Relaxed structures: ZrMoN2

In ZrMoN2, every Mo atom was replaced by Cr, Nb or W. Each began in the structure of ZrMoN2, and the atoms and the lattice relaxed within its symmetry.

ZrCrN2 (P-3m1), held on the lattice of ZrMoN2, spin-polarized, relaxed in PBEsol (VASP):
{"group": "P-3m1", "cell": {"a": 2.937, "c": 5.811}, "sites": [["Cr", "1b", 0, 0, 0.5], ["N", "2d", "1/3", "2/3", 0.7156], ["Zr", "1a", 0, 0, 0]]}
